CoCu3Ni (Cm)

This crystal was modelled from Co4Ni (I4/m) by replacing 75% of the Co by Cu in an ordered pattern.

r2SCAN: meta-GGA DFT, gave the structure
HSE12s: hybrid DFT, relaxed for itself
PBEsol: plane-wave DFT, relaxed for itself

Computing times, on virtual CPUs of a shared AMD EPYC server
Method | k-points | One run
r2SCAN | 11×11×11 | 4.4 min on 2 CPUs
PBEsol | 11×11×11 | 5.1 min on 1 CPU
r2SCAN+rVV10 | 11×11×11 | 2.3 min on 2 CPUs
HSE06 | 9×9×9 | 4.9 min on 12 CPUs
HSE12s | 9×9×9 | 4 min on 16 CPUs
PBEsol+DMFT (w2dynamics) | 10×10×10 | not given
One run is the wall time to compute the 5-atom cell from scratch, at fixed geometry with those k-points, plus any analysis of its bands, orbitals and charges, which differs between methods. DMFT's k-points and times are for primitive cells, which can have fewer atoms, and one run covers its bands and all the iterations of its loop.

r2SCAN tends to overstate a metal's moments. HSE12s tends to make a metal's bands too wide and its moments too large, so a GGA is often nearer to measurement. HSE12s is a refit of the screened hybrid HSE06, with more exact exchange of half the range. The density of states is a broadened average over interpolated bands, and can be 20% or more from the value at the Fermi level itself. Bulk CoCu3Ni was computed with parallel spins. At its relaxed geometry under PBEsol, one antiparallel start ends within 15 meV per magnetic atom, so the true order is left open. That test may not hold for r2SCAN, which finds much larger moments. A review of the runs doubts the volume per atom from HSE06, as the cell may not be fully relaxed.

The crystal is monoclinic (Cm). Its primitive cell in JSON:
{"lattice_angstrom": [[-2.616, 2.7913, 1.8185], [2.616, -2.7913, 1.8185], [2.7723, 2.9492, -1.8185]], "species": ["Cu", "Cu", "Cu", "Co", "Ni"], "fractional": [[0.2001, 0.3998, 0.5999], [0.7984, 0.5999, 0.3983], [0.4018, 0.8005, 0.2024], [0.6032, 0.205, 0.8082], [0.9965, 0.9948, 0.9913]]}

At 0 K, PBEsol finds no imaginary vibration at the zone centre. In r2SCAN it is unstable against its elements.

Formation energy (eV/atom): r2SCAN gives 0.095, PBEsol gives 0.110
Spin moment per atom (μB): r2SCAN gives 0.46, HSE12s gives 0.60, PBEsol gives 0.40
Volume per atom (Å³): r2SCAN gives 11.24, PBEsol gives 10.94
Bulk modulus (GPa): r2SCAN gives 175, PBEsol gives 190
Density of states within 0.4 eV of E_F (states/eV per atom): r2SCAN gives 0.61, HSE12s gives 0.26, PBEsol gives 0.97

It has no band gap in r2SCAN, and the states at the Fermi level are mainly Ni d and Co d. It has none in HSE12s either. Dynamical mean-field theory (PBEsol+DMFT in w2dynamics; U = 7.3 eV and J = 0.88 eV on Co d; U = 8.5 eV and J = 0.93 eV on Ni d) describes the paramagnet at 600 K. Such results depend on U and J. The paramagnet is a metal whose quasiparticles are damped, so its mass enhancement is rough. It has a mass enhancement of 4.4 and unscreened d moments of up to 1.3 μB.